Relaxed structures: MnFe3Co

Films of MnFe3Co with (010) faces were cut to different thicknesses. Each has the bulk's composition, and bare surfaces. Indices refer to the conventional cell of the ordered crystal (Cm). The in-plane lattice was held at the bulk's, and all atoms relaxed.

MnFe3Co (Cm), spin-polarized, relaxed in r2SCAN (doubtful):
{"group": "Cm", "cell": {"a": 11.983, "b": 4.04, "c": 2.52, "beta": 98.14}, "sites": [["Co", "2a", 0.3979, 0, 0.5756], ["Fe", "2a", 0.1008, 0.5, 0.4391], ["Fe", "2a", 0.2026, 0, 0.7875], ["Fe", "2a", 0.2995, 0.5, 0.2246], ["Mn", "2a", 0.4992, 0.5, 0.9732]]}

The (010) surface of MnFe3Co (Cm), 3.9 Å film, spin-polarized, relaxed in PBEsol:
10
Lattice="11.418 0.002 0 -0.1619 2.4007 0 0 0 14.9733" pbc="T T F"
Mn 5.616 1.188 6.347
Fe 7.899 2.173 6.435
Fe 3.346 0.243 6.54
Fe 10.267 0.73 6.585
Co 1.013 1.672 6.704
Co 6.803 0.473 8.27
Fe 8.974 1.445 8.434
Fe 4.477 1.93 8.388
Fe 2.27 0.972 8.538
Mn 11.244 2.389 8.626

The (010) surface of MnFe3Co (Cm), 3.9 Å film, spin-polarized, relaxed in r2SCAN:
10
Lattice="11.8885 -0.0113 0 -0.1714 2.5143 0 0 0 14.9733" pbc="T T F"
Mn 5.854 1.176 6.174
Fe 8.289 2.304 6.411
Fe 3.399 0.255 6.543
Fe 10.709 0.811 6.683
Co 1.042 1.712 6.843
Co 7.072 0.449 8.131
Fe 4.679 2.074 8.291
Fe 9.258 1.506 8.43
Fe 2.431 1.052 8.562
Mn 11.712 2.427 8.799

The (010) surface of MnFe3Co (Cm), 5.9 Å film, spin-polarized, relaxed in PBEsol:
15
Lattice="11.418 0.002 0 -0.1619 2.4007 0 0 0 16.9467" pbc="T T F"
Fe 3.418 0.215 6.522
Fe 10.241 0.71 6.532
Mn 5.611 1.234 6.528
Fe 7.835 2.168 6.514
Co 1.032 1.684 6.578
Co 6.825 0.478 8.473
Fe 2.222 0.964 8.473
Fe 9.035 1.431 8.473
Fe 4.448 1.929 8.473
Mn 11.246 2.4 8.473
Fe 3.418 0.215 10.425
Fe 10.241 0.71 10.415
Mn 5.611 1.234 10.419
Co 1.032 1.684 10.369
Fe 7.835 2.168 10.433

The (010) surface of MnFe3Co (Cm), 5.9 Å film, spin-polarized, relaxed in r2SCAN (doubtful):
15
Lattice="11.8885 -0.0113 0 -0.1714 2.5143 0 0 0 16.9467" pbc="T T F"
Mn 5.883 1.161 6.36
Fe 3.48 0.174 6.521
Fe 10.63 0.872 6.452
Co 1.079 1.717 6.545
Fe 8.204 2.338 6.522
Co 7.108 0.452 8.473
Fe 2.321 1.053 8.473
Fe 9.391 1.475 8.473
Fe 4.646 2.073 8.473
Mn -0.168 2.458 8.473
Fe 3.48 0.174 10.425
Co 1.079 1.717 10.401
Fe 8.204 2.338 10.424
Fe 10.63 0.872 10.495
Mn 5.883 1.161 10.586

The (010) surface of MnFe3Co (Cm), 7.9 Å film, spin-polarized, relaxed in PBEsol:
20
Lattice="11.418 0.002 0 -0.1619 2.4007 0 0 0 18.92" pbc="T T F"
Fe 3.398 0.214 6.534
Fe 10.244 0.718 6.531
Mn 5.624 1.216 6.478
Fe 7.862 2.171 6.521
Co 1.02 1.684 6.587
Mn 11.413 0.007 8.49
Co 6.82 0.473 8.455
Fe 2.21 0.966 8.485
Fe 9.043 1.434 8.47
Fe 4.437 1.93 8.472
Fe 3.415 0.233 10.45
Fe 10.227 0.731 10.448
Mn 5.623 1.207 10.43
Fe 7.838 2.167 10.435
Co 1.03 1.672 10.465
Co 6.81 0.485 12.333
Mn 11.414 0.017 12.442
Fe 2.234 0.97 12.399
Fe 9.026 1.415 12.386
Fe 4.454 1.918 12.389

The (010) surface of MnFe3Co (Cm), 7.9 Å film, spin-polarized, relaxed in r2SCAN (doubtful):
20
Lattice="11.8885 -0.0113 0 -0.1714 2.5143 0 0 0 18.92" pbc="T T F"
Mn 5.909 1.126 6.28
Fe 3.423 0.266 6.496
Fe 10.655 0.847 6.469
Fe 8.234 2.311 6.486
Co 1.064 1.71 6.594
Co 7.117 0.445 8.39
Fe 4.617 2.09 8.357
Fe 2.304 1.071 8.492
Fe 9.403 1.447 8.459
Mn 11.717 2.452 8.516
Mn 5.858 1.201 10.404
Fe 8.163 2.323 10.428
Fe 3.544 0.196 10.461
Co 1.087 1.708 10.53
Fe 10.647 0.828 10.563
Co 7.094 0.448 12.326
Fe 2.376 1.059 12.434
Fe 9.282 1.518 12.424
Fe 4.625 2.11 12.451
Mn -0.121 2.389 12.64
